Relaxed structures from a DFT study of La on C's site in C (Fd-3m)

They can include metastable forms, forms that only their symmetry keeps from distorting, and reference structures, such as a clean host or a free molecule. Many lattices were held, and may come from another functional.

A supercell with the defect (63 C and 1 La atoms, charge +1), relaxed in r2SCAN:
64
Lattice="0 0 7.1222 0 -7.1222 0 7.1222 0 0" pbc="T T T"
C 4.009 -6.683 0.439
C 2.263 -4.894 0.408
C 0.451 -3.119 0.439
C 3.997 -3.106 0.442
C 2.297 -1.407 0.423
C 5.784 -1.372 0.408
C 5.681 -4.791 0.511
La 0.259 -6.491 0.632
C 3.118 -5.797 1.325
C 1.313 -4.007 1.331
C 3.149 -2.259 1.316
C 6.688 -2.227 1.325
C 4.897 -0.423 1.331
C 4.825 -3.935 1.352
C 1.577 -0.687 1.44
C 6.291 -5.401 1.721
C 2.263 -6.714 2.229
C 3.964 -4.879 2.243
C 2.227 -3.129 2.219
C 5.77 -3.074 2.243
C 0.482 -1.372 2.229
C 4.02 -1.336 2.219
C 5.681 -6.611 2.331
C 0.379 -4.791 2.331
C 1.313 -5.792 3.115
C 3.098 -4.006 3.116
C 1.34 -2.248 3.127
C 4.897 -2.207 3.116
C 3.139 -0.449 3.127
C 6.682 -0.423 3.115
C 4.825 -5.77 3.187
C 6.661 -3.935 3.187
C 0.451 -6.683 4.003
C 3.997 -6.681 4.016
C 2.227 -4.903 3.993
C 5.77 -4.879 4.048
C 0.449 -3.106 4.016
C 4.007 -3.116 4.006
C 2.239 -1.349 3.993
C 5.793 -1.336 3.993
C 3.149 -5.806 4.863
C 6.688 -5.797 4.895
C 1.34 -3.995 4.874
C 4.897 -4.006 4.915
C 6.697 -2.259 4.863
C 3.123 -2.233 4.889
C 1.354 -0.464 4.866
C 4.886 -0.449 4.874
C 2.297 -6.699 5.716
C 0.468 -1.407 5.716
C 5.784 -6.714 5.75
C 0.482 -4.894 5.75
C 4.02 -4.903 5.786
C 2.239 -3.13 5.773
C 5.793 -3.129 5.786
C 4.02 -1.349 5.773
C 1.577 -5.682 6.435
C 6.572 -0.687 6.435
C 4.897 -5.792 6.699
C 3.139 -3.995 6.673
C 6.682 -4.007 6.699
C 1.354 -2.256 6.658
C 4.886 -2.248 6.673
C 3.147 -0.464 6.658

A supercell with the defect (215 C and 1 La atoms, charge +1), relaxed in r2SCAN:
216
Lattice="0 0 10.6834 0 -10.6834 0 10.6834 0 0" pbc="T T T"
C 4.024 -10.252 0.431
C 2.27 -8.452 0.405
C 5.782 -8.454 0.445
C 4.017 -6.669 0.44
C 2.232 -4.905 0.44
C 5.784 -4.893 0.444
C 9.345 -4.891 0.445
C 4.041 -3.15 0.438
C 0.459 -3.134 0.431
C 7.56 -3.126 0.44
C 2.313 -1.423 0.419
C 9.343 -1.379 0.405
C 5.795 -1.341 0.44
C 7.555 -10.231 0.452
C 9.226 -8.335 0.523
C 0.438 -6.664 0.452
C 7.521 -6.63 0.455
La 0.255 -10.048 0.635
C 3.131 -9.366 1.317
C 6.66 -9.336 1.347
C 1.306 -7.557 1.337
C 4.892 -7.564 1.335
C 3.116 -5.791 1.332
C 6.652 -5.761 1.339
C 10.227 -5.769 1.347
C 1.344 -4.016 1.332
C 4.909 -4.018 1.331
C 8.455 -4.001 1.335
C 3.177 -2.287 1.318
C 6.682 -2.225 1.332
C 10.256 -2.24 1.317
C 4.907 -0.453 1.332
C 8.448 -0.415 1.337
C 8.361 -7.47 1.368
C 1.585 -0.694 1.436
C 9.843 -8.952 1.731
C 2.27 -10.278 2.231
C 5.782 -10.238 2.229
C 4.003 -8.462 2.221
C 2.22 -6.681 2.226
C 5.769 -6.665 2.232
C 0.445 -4.891 2.229
C 4.007 -4.902 2.225
C 7.555 -4.878 2.232
C 2.244 -3.138 2.222
C 5.792 -3.117 2.225
C 9.352 -3.112 2.221
C 0.485 -1.379 2.231
C 4.029 -1.353 2.222
C 7.571 -1.329 2.226
C 9.226 -10.16 2.348
C 7.507 -8.422 2.261
C 0.367 -8.335 2.348
C 9.313 -6.617 2.261
C 1.306 -9.346 3.126
C 4.892 -9.348 3.119
C 3.108 -7.572 3.111
C 6.643 -7.547 3.136
C 1.331 -5.78 3.124
C 4.887 -5.784 3.118
C 8.437 -5.752 3.136
C 3.122 -4.016 3.115
C 6.674 -3.997 3.118
C 10.239 -4.001 3.119
C 1.347 -2.255 3.137
C 4.906 -2.232 3.115
C 8.463 -2.218 3.111
C 3.145 -0.456 3.137
C 6.67 -0.44 3.124
C 10.236 -0.415 3.126
C 8.361 -9.315 3.212
C 10.206 -7.47 3.212
C 0.438 -10.231 4.019
C 4.017 -10.243 4.014
C 2.22 -8.457 4.002
C 5.769 -8.451 4.018
C 4 -6.678 4.005
C 7.552 -6.661 4.022
C 2.229 -4.899 4.005
C 5.783 -4.892 4.008
C 9.341 -4.878 4.018
C 0.45 -3.126 4.014
C 4.011 -3.121 4.002
C 7.569 -3.109 4.005
C 2.234 -1.344 4.011
C 5.789 -1.338 4.005
C 9.348 -1.329 4.002
C 7.521 -10.228 4.053
C 9.313 -8.422 4.066
C 0.436 -6.63 4.053
C 3.116 -9.351 4.892
C 6.652 -9.344 4.921
C 10.227 -9.336 4.914
C 1.331 -7.559 4.903
C 4.887 -7.565 4.899
C 8.437 -7.547 4.931
C 3.115 -5.789 4.894
C 6.669 -5.779 4.904
C 10.234 -5.761 4.921
C 1.338 -4.013 4.897
C 4.898 -4.007 4.895
C 8.456 -3.997 4.899
C 3.124 -2.234 4.893
C 6.68 -2.224 4.894
C 10.241 -2.225 4.892
C 1.339 -0.448 4.895
C 4.903 -0.447 4.897
C 8.45 -0.44 4.903
C 2.232 -10.242 5.778
C 5.784 -10.239 5.79
C 9.345 -10.238 5.791
C 0.445 -8.454 5.791
C 4.007 -8.458 5.781
C 7.555 -8.451 5.805
C 2.229 -6.678 5.784
C 5.783 -6.675 5.79
C 9.341 -6.665 5.805
C 0.446 -4.893 5.79
C 4.009 -4.9 5.783
C 7.566 -4.892 5.79
C 2.234 -3.125 5.777
C 5.791 -3.118 5.783
C 9.349 -3.117 5.781
C 0.45 -1.341 5.778
C 4.015 -1.343 5.777
C 7.568 -1.338 5.784
C 1.344 -9.35 6.667
C 4.909 -9.352 6.665
C 8.455 -9.348 6.682
C 3.122 -7.568 6.667
C 6.674 -7.565 6.686
C 10.239 -7.564 6.682
C 1.338 -5.786 6.67
C 4.898 -5.788 6.676
C 8.456 -5.784 6.686
C 3.122 -4.013 6.67
C 6.679 -4.007 6.676
C 10.242 -4.018 6.665
C 1.344 -2.241 6.658
C 4.903 -2.231 6.67
C 8.458 -2.232 6.667
C 3.131 -0.454 6.658
C 10.241 -0.453 6.667
C 6.676 -0.447 6.67
C 0.459 -10.252 7.549
C 4.041 -10.245 7.533
C 2.244 -8.461 7.545
C 0.452 -3.15 7.533
C 2.244 -1.353 7.54
C 9.352 -1.353 7.545
C 7.56 -10.243 7.557
C 5.792 -8.458 7.566
C 9.352 -8.462 7.571
C 0.45 -6.669 7.557
C 4.011 -6.681 7.562
C 7.569 -6.678 7.574
C 2.234 -4.905 7.558
C 5.791 -4.9 7.565
C 9.349 -4.902 7.566
C 4.016 -3.125 7.557
C 7.572 -3.121 7.562
C 5.796 -1.343 7.558
C 3.177 -9.365 8.396
C 10.256 -9.366 8.442
C 1.347 -7.546 8.428
C 3.124 -5.79 8.449
C 1.344 -4.025 8.442
C 10.255 -2.287 8.396
C 3.131 -2.24 8.443
C 6.68 -2.234 8.449
C 1.361 -0.47 8.414
C 4.915 -0.454 8.442
C 8.437 -0.456 8.428
C 6.682 -9.351 8.458
C 4.906 -7.568 8.451
C 8.463 -7.572 8.465
C 6.68 -5.789 8.459
C 10.241 -5.791 8.458
C 4.903 -4.013 8.452
C 8.458 -4.016 8.451
C 2.313 -10.264 9.26
C 9.343 -10.278 9.304
C 5.795 -10.242 9.342
C 0.485 -8.452 9.304
C 4.029 -8.461 9.33
C 2.234 -6.672 9.339
C 5.789 -6.678 9.344
C 0.45 -4.905 9.342
C 4.015 -4.905 9.34
C 7.568 -4.899 9.344
C 2.244 -3.143 9.33
C 5.796 -3.125 9.34
C 9.352 -3.138 9.33
C 0.471 -1.423 9.26
C 4.033 -1.353 9.33
C 7.563 -1.344 9.339
C 7.571 -8.457 9.354
C 9.348 -6.681 9.354
C 1.585 -9.247 9.989
C 10.138 -0.694 9.989
C 4.907 -9.35 10.23
C 6.67 -7.559 10.243
C 3.145 -7.546 10.227
C 1.339 -5.788 10.235
C 4.903 -5.786 10.235
C 8.45 -5.78 10.243
C 3.131 -4.025 10.229
C 6.676 -4.013 10.235
C 10.241 -4.016 10.23
C 1.361 -2.269 10.213
C 8.437 -2.255 10.227
C 4.915 -2.241 10.229
C 3.159 -0.47 10.213
C 6.678 -0.448 10.235
C 8.448 -9.346 10.268
C 10.236 -7.557 10.268

A supercell with the defect (63 C and 1 La atoms, charge +1), relaxed in HSE06 with r2SCAN's correction to the forces for the k-mesh:
64
Lattice="0 0 7.0868 0 -7.0868 0 7.0868 0 0" pbc="T T T"
C 3.992 -6.651 0.434
C 2.252 -4.871 0.406
C 0.451 -3.105 0.434
C 3.979 -3.092 0.436
C 2.29 -1.403 0.413
C 5.758 -1.365 0.406
C 5.655 -4.768 0.504
La 0.256 -6.456 0.629
C 3.103 -5.768 1.317
C 1.307 -3.989 1.323
C 4.802 -3.915 1.345
C 3.134 -2.247 1.309
C 6.655 -2.216 1.317
C 4.875 -0.421 1.323
C 1.569 -0.682 1.426
C 6.259 -5.372 1.713
C 2.252 -6.679 2.214
C 3.949 -4.857 2.228
C 2.218 -3.115 2.204
C 5.744 -3.062 2.228
C 0.479 -1.365 2.214
C 4.002 -1.331 2.204
C 5.655 -6.582 2.317
C 0.382 -4.768 2.317
C 1.307 -5.762 3.097
C 3.083 -3.986 3.099
C 1.334 -2.237 3.108
C 4.873 -2.196 3.099
C 3.124 -0.447 3.108
C 6.649 -0.421 3.097
C 4.802 -5.741 3.17
C 6.627 -3.915 3.17
C 0.451 -6.651 3.98
C 3.979 -6.649 3.993
C 2.218 -4.881 3.97
C 5.744 -4.857 4.023
C 0.449 -3.092 3.993
C 3.99 -3.103 3.982
C 2.231 -1.344 3.968
C 5.768 -1.331 3.97
C 3.134 -5.777 4.838
C 1.334 -3.977 4.848
C 6.663 -2.247 4.838
C 1.349 -0.463 4.839
C 4.864 -0.447 4.848
C 6.655 -5.768 4.869
C 4.873 -3.986 4.889
C 3.109 -2.222 4.863
C 2.29 -6.672 5.682
C 5.758 -6.679 5.72
C 0.48 -4.871 5.72
C 2.231 -3.118 5.741
C 0.472 -1.403 5.682
C 4.004 -1.344 5.741
C 4.002 -4.881 5.754
C 5.768 -3.115 5.754
C 1.569 -5.659 6.403
C 6.546 -0.682 6.403
C 3.124 -3.977 6.638
C 1.349 -2.246 6.623
C 4.864 -2.237 6.638
C 3.133 -0.463 6.623
C 4.875 -5.762 6.665
C 6.649 -3.989 6.665

A supercell with the defect (63 C and 1 La atoms, charge +1), relaxed in PBEsol with r2SCAN's correction to the forces for the k-mesh:
64
Lattice="0 0 7.1099 0 -7.1099 0 7.1099 0 0" pbc="T T T"
C 4.004 -6.673 0.436
C 2.26 -4.886 0.407
C 0.453 -3.115 0.436
C 3.993 -3.103 0.436
C 2.295 -1.406 0.416
C 5.776 -1.37 0.407
C 5.677 -4.787 0.502
La 0.264 -6.484 0.625
C 3.112 -5.787 1.321
C 1.312 -4.002 1.327
C 4.819 -3.929 1.349
C 3.145 -2.255 1.313
C 6.677 -2.223 1.321
C 4.891 -0.423 1.327
C 1.581 -0.691 1.447
C 6.274 -5.384 1.724
C 2.26 -6.701 2.223
C 3.961 -4.873 2.235
C 2.225 -3.126 2.212
C 5.763 -3.071 2.235
C 0.481 -1.37 2.223
C 4.015 -1.336 2.212
C 5.677 -6.607 2.321
C 0.386 -4.787 2.321
C 1.312 -5.781 3.107
C 3.094 -3.999 3.11
C 1.339 -2.245 3.12
C 4.888 -2.204 3.11
C 3.135 -0.449 3.12
C 6.671 -0.423 3.107
C 4.819 -5.759 3.179
C 6.649 -3.929 3.179
C 0.453 -6.673 3.994
C 3.993 -6.672 4.005
C 2.225 -4.897 3.983
C 5.763 -4.873 4.037
C 0.452 -3.103 4.005
C 4.003 -3.113 3.995
C 2.238 -1.349 3.982
C 5.786 -1.336 3.983
C 3.144 -5.795 4.854
C 6.677 -5.787 4.886
C 1.339 -3.988 4.863
C 4.888 -3.999 4.905
C 6.685 -2.255 4.854
C 3.119 -2.229 4.879
C 1.353 -0.463 4.856
C 4.878 -0.449 4.863
C 2.295 -6.692 5.703
C 5.776 -6.701 5.739
C 0.481 -4.886 5.739
C 0.472 -1.406 5.703
C 4.015 -4.897 5.773
C 2.238 -3.126 5.76
C 5.786 -3.126 5.773
C 4.016 -1.349 5.76
C 1.581 -5.661 6.418
C 6.551 -0.691 6.418
C 1.353 -2.252 6.645
C 3.142 -0.463 6.645
C 4.891 -5.781 6.686
C 3.135 -3.988 6.659
C 6.671 -4.002 6.686
C 4.878 -2.245 6.659
